Relaxed structures: TaMo6

In TaMo6, one Ta atom in 5 was replaced by Zr, Nb or Pb. All runs used one cell of 35 atoms, in which the atoms and the lattice relaxed.

TaMo6 (R-3), relaxed in HSE06:
{"group": "R-3", "cell": {"a": 11.777, "c": 2.748}, "sites": [["Mo", "18f", 0.0478, 0.8079, 0.6645], ["Ta", "3a", 0, 0, 0]]}

TaMo6 (R-3), relaxed in HISS:
{"group": "R-3", "cell": {"a": 11.759, "c": 2.741}, "sites": [["Mo", "18f", 0.0478, 0.8078, 0.6638], ["Ta", "3a", 0, 0, 0]]}

Zr substituting for Ta in TaMo6 (R-3), 1 in 5, relaxed in r2SCAN:
{"group": "R-3", "cell": {"a": 11.856, "c": 13.803}, "sites": [["Mo", "18f", 0.0469, 0.8075, 0.4668], ["Mo", "18f", 0.0472, 0.8077, 0.6668], ["Mo", "18f", 0.0482, 0.8078, 0.8667], ["Mo", "18f", 0.0482, 0.8086, 0.2671], ["Mo", "18f", 0.0488, 0.8066, 0.0677], ["Ta", "6c", 0, 0, 0.2018], ["Ta", "6c", 0, 0, 0.4002], ["Zr", "3a", 0, 0, 0]]}

Zr substituting for Ta in TaMo6 (R-3), 1 in 5, relaxed in PBEsol:
{"group": "R-3", "cell": {"a": 11.78, "c": 13.699}, "sites": [["Mo", "18f", 0.0471, 0.8077, 0.4667], ["Mo", "18f", 0.0474, 0.8077, 0.6667], ["Mo", "18f", 0.0482, 0.8078, 0.8666], ["Mo", "18f", 0.0482, 0.8086, 0.267], ["Mo", "18f", 0.0487, 0.8068, 0.0675], ["Ta", "6c", 0, 0, 0.2016], ["Ta", "6c", 0, 0, 0.4002], ["Zr", "3a", 0, 0, 0]]}

Zr substituting for Ta in TaMo6 (R-3), 1 in 5, relaxed in HSE06:
{"group": "R-3", "cell": {"a": 11.794, "c": 13.765}, "sites": [["Mo", "18f", 0.0469, 0.8072, 0.4668], ["Mo", "18f", 0.0473, 0.8074, 0.6668], ["Mo", "18f", 0.0483, 0.8084, 0.2672], ["Mo", "18f", 0.0483, 0.8076, 0.8667], ["Mo", "18f", 0.0488, 0.8064, 0.0678], ["Ta", "6c", 0, 0, 0.2018], ["Ta", "6c", 0, 0, 0.4003], ["Zr", "3a", 0, 0, 0]]}

Zr substituting for Ta in TaMo6 (R-3), 1 in 5, relaxed in HISS:
{"group": "R-3", "cell": {"a": 11.765, "c": 13.761}, "sites": [["Mo", "18f", 0.0469, 0.807, 0.4669], ["Mo", "18f", 0.0472, 0.8073, 0.6668], ["Mo", "18f", 0.0482, 0.8083, 0.2674], ["Mo", "18f", 0.0483, 0.8076, 0.8668], ["Mo", "18f", 0.0487, 0.8062, 0.068], ["Ta", "6c", 0, 0, 0.2021], ["Ta", "6c", 0, 0, 0.4004], ["Zr", "3a", 0, 0, 0]]}

Nb substituting for Ta in TaMo6 (R-3), 1 in 5, relaxed in r2SCAN:
{"group": "R-3", "cell": {"a": 11.838, "c": 13.773}, "sites": [["Mo", "18f", 0.0476, 0.8081, 0.467], ["Mo", "18f", 0.0477, 0.8082, 0.6671], ["Mo", "18f", 0.0478, 0.8082, 0.2669], ["Mo", "18f", 0.0478, 0.8077, 0.8669], ["Mo", "18f", 0.0479, 0.8083, 0.0669], ["Nb", "3a", 0, 0, 0], ["Ta", "6c", 0, 0, 0.1994], ["Ta", "6c", 0, 0, 0.3998]]}

Nb substituting for Ta in TaMo6 (R-3), 1 in 5, relaxed in PBEsol:
{"group": "R-3", "cell": {"a": 11.764, "c": 13.67}, "sites": [["Mo", "18f", 0.0477, 0.8081, 0.4669], ["Mo", "18f", 0.0478, 0.8082, 0.667], ["Mo", "18f", 0.0478, 0.8082, 0.2668], ["Mo", "18f", 0.0479, 0.8078, 0.8668], ["Mo", "18f", 0.0479, 0.8084, 0.0668], ["Nb", "3a", 0, 0, 0], ["Ta", "6c", 0, 0, 0.1994], ["Ta", "6c", 0, 0, 0.3998]]}

Nb substituting for Ta in TaMo6 (R-3), 1 in 5, relaxed in HSE06:
{"group": "R-3", "cell": {"a": 11.779, "c": 13.733}, "sites": [["Mo", "18f", 0.0477, 0.8079, 0.467], ["Mo", "18f", 0.0478, 0.808, 0.267], ["Mo", "18f", 0.0478, 0.8079, 0.6672], ["Mo", "18f", 0.0479, 0.8075, 0.867], ["Mo", "18f", 0.0479, 0.8082, 0.0669], ["Nb", "3a", 0, 0, 0], ["Ta", "6c", 0, 0, 0.1992], ["Ta", "6c", 0, 0, 0.3998]]}

Nb substituting for Ta in TaMo6 (R-3), 1 in 5, relaxed in HISS:
{"group": "R-3", "cell": {"a": 11.76, "c": 13.7}, "sites": [["Mo", "18f", 0.0477, 0.8078, 0.4671], ["Mo", "18f", 0.0478, 0.8079, 0.2671], ["Mo", "18f", 0.0478, 0.8079, 0.6673], ["Mo", "18f", 0.0478, 0.8074, 0.8671], ["Mo", "18f", 0.0478, 0.8081, 0.067], ["Nb", "3a", 0, 0, 0], ["Ta", "6c", 0, 0, 0.1992], ["Ta", "6c", 0, 0, 0.3998]]}

Pb substituting for Ta in TaMo6 (R-3), 1 in 5, relaxed in r2SCAN:
{"group": "R-3", "cell": {"a": 11.855, "c": 13.856}, "sites": [["Mo", "18f", 0.0467, 0.8083, 0.6664], ["Mo", "18f", 0.0481, 0.8022, 0.0694], ["Mo", "18f", 0.0482, 0.8097, 0.868], ["Mo", "18f", 0.0485, 0.8083, 0.4669], ["Mo", "18f", 0.0488, 0.8089, 0.2675], ["Pb", "3a", 0, 0, 0], ["Ta", "6c", 0, 0, 0.2039], ["Ta", "6c", 0, 0, 0.4017]]}

Pb substituting for Ta in TaMo6 (R-3), 1 in 5, relaxed in PBEsol:
{"group": "R-3", "cell": {"a": 11.779, "c": 13.757}, "sites": [["Mo", "18f", 0.0469, 0.8084, 0.6663], ["Mo", "18f", 0.0481, 0.8021, 0.0692], ["Mo", "18f", 0.0481, 0.8093, 0.8677], ["Mo", "18f", 0.0487, 0.8087, 0.2674], ["Mo", "18f", 0.0487, 0.8085, 0.4669], ["Pb", "3a", 0, 0, 0], ["Ta", "6c", 0, 0, 0.204], ["Ta", "6c", 0, 0, 0.4017]]}

Pb substituting for Ta in TaMo6 (R-3), 1 in 5, relaxed in HSE06:
{"group": "R-3", "cell": {"a": 11.796, "c": 13.809}, "sites": [["Mo", "18f", 0.0466, 0.808, 0.6664], ["Mo", "18f", 0.0481, 0.8021, 0.0694], ["Mo", "18f", 0.0484, 0.8077, 0.4669], ["Mo", "18f", 0.0485, 0.8097, 0.8683], ["Mo", "18f", 0.0491, 0.8088, 0.2675], ["Pb", "3a", 0, 0, 0], ["Ta", "6c", 0, 0, 0.2038], ["Ta", "6c", 0, 0, 0.4017]]}

Pb substituting for Ta in TaMo6 (R-3), 1 in 5, relaxed in HISS:
{"group": "R-3", "cell": {"a": 11.774, "c": 13.786}, "sites": [["Mo", "18f", 0.0467, 0.808, 0.6666], ["Mo", "18f", 0.0481, 0.8024, 0.0695], ["Mo", "18f", 0.0483, 0.8076, 0.467], ["Mo", "18f", 0.0483, 0.8097, 0.8686], ["Mo", "18f", 0.0489, 0.8087, 0.2676], ["Pb", "3a", 0, 0, 0], ["Ta", "6c", 0, 0, 0.2035], ["Ta", "6c", 0, 0, 0.4017]]}
